Relaxed structures: YZnSn2

A uniaxial stress strained YZnSn2 along [100]. Positive strain is tensile. The atoms and the rest of the lattice relaxed, so that the only stress is the imposed one.

YZnSn2 (P4/nmm), relaxed in r2SCAN (VASP):
{"group": "P4/nmm", "origin": 2, "cell": {"a": 4.337, "c": 9.893}, "sites": [["Sn", "2b", 0.25, 0.75, 0.5], ["Sn", "2c", 0.25, 0.25, 0.1774], ["Y", "2c", 0.25, 0.25, 0.7507], ["Zn", "2a", 0.25, 0.75, 0]]}

YZnSn2 (P4/nmm), +1.2% uniaxial strain along [100], relaxed in r2SCAN (VASP):
{"group": "Pmmn", "origin": 2, "cell": {"a": 4.324, "b": 4.389, "c": 9.851}, "sites": [["Sn", "2a", 0.25, 0.25, 0.499], ["Sn", "2b", 0.25, 0.75, 0.8226], ["Y", "2b", 0.25, 0.75, 0.2486], ["Zn", "2a", 0.25, 0.25, 0.9988]]}

YZnSn2 (P4/nmm), +1.2% uniaxial strain along [100], relaxed in PBEsol (VASP):
{"group": "Pmmn", "origin": 2, "cell": {"a": 4.292, "b": 4.358, "c": 9.628}, "sites": [["Sn", "2a", 0.25, 0.25, 0.4991], ["Sn", "2b", 0.25, 0.75, 0.8159], ["Y", "2b", 0.25, 0.75, 0.2468], ["Zn", "2a", 0.25, 0.25, 0.9993]]}

YZnSn2 (P4/nmm), +2.4% uniaxial strain along [100], relaxed in r2SCAN (VASP):
{"group": "Pmmn", "origin": 2, "cell": {"a": 4.311, "b": 4.441, "c": 9.816}, "sites": [["Sn", "2a", 0.25, 0.25, 0.4981], ["Sn", "2b", 0.25, 0.75, 0.8227], ["Y", "2b", 0.25, 0.75, 0.2481], ["Zn", "2a", 0.25, 0.25, 0.9983]]}

YZnSn2 (P4/nmm), +2.4% uniaxial strain along [100], relaxed in PBEsol (VASP):
{"group": "Pmmn", "origin": 2, "cell": {"a": 4.276, "b": 4.409, "c": 9.593}, "sites": [["Sn", "2a", 0.25, 0.25, 0.4983], ["Sn", "2b", 0.25, 0.75, 0.8158], ["Y", "2b", 0.25, 0.75, 0.2463], ["Zn", "2a", 0.25, 0.25, 0.9986]]}

YZnSn2 (P4/nmm), +3.6% uniaxial strain along [100], relaxed in r2SCAN (VASP):
{"group": "Pmmn", "origin": 2, "cell": {"a": 4.296, "b": 4.493, "c": 9.784}, "sites": [["Sn", "2a", 0.25, 0.25, 0.4973], ["Sn", "2b", 0.25, 0.75, 0.8227], ["Y", "2b", 0.25, 0.75, 0.2478], ["Zn", "2a", 0.25, 0.25, 0.9977]]}

YZnSn2 (P4/nmm), +3.6% uniaxial strain along [100], relaxed in PBEsol (VASP):
{"group": "Pmmn", "origin": 2, "cell": {"a": 4.261, "b": 4.461, "c": 9.562}, "sites": [["Sn", "2a", 0.25, 0.25, 0.4976], ["Sn", "2b", 0.25, 0.75, 0.8154], ["Y", "2b", 0.25, 0.75, 0.246], ["Zn", "2a", 0.25, 0.25, 0.998]]}

YZnSn2 (P4/nmm), +3.6% uniaxial strain along [100], other dimensions held, relaxed in r2SCAN (VASP):
{"group": "Pmmn", "origin": 2, "cell": {"a": 4.337, "b": 4.493, "c": 9.893}, "sites": [["Sn", "2a", 0.25, 0.25, 0.4978], ["Sn", "2b", 0.25, 0.75, 0.8243], ["Y", "2b", 0.25, 0.75, 0.2481], ["Zn", "2a", 0.25, 0.25, 0.9981]]}

YZnSn2 (P4/nmm), +3.6% uniaxial strain along [100], other dimensions held, relaxed in PBEsol (VASP):
{"group": "Pmmn", "origin": 2, "cell": {"a": 4.306, "b": 4.461, "c": 9.664}, "sites": [["Sn", "2a", 0.25, 0.25, 0.4981], ["Sn", "2b", 0.25, 0.75, 0.817], ["Y", "2b", 0.25, 0.75, 0.2462], ["Zn", "2a", 0.25, 0.25, 0.9984]]}
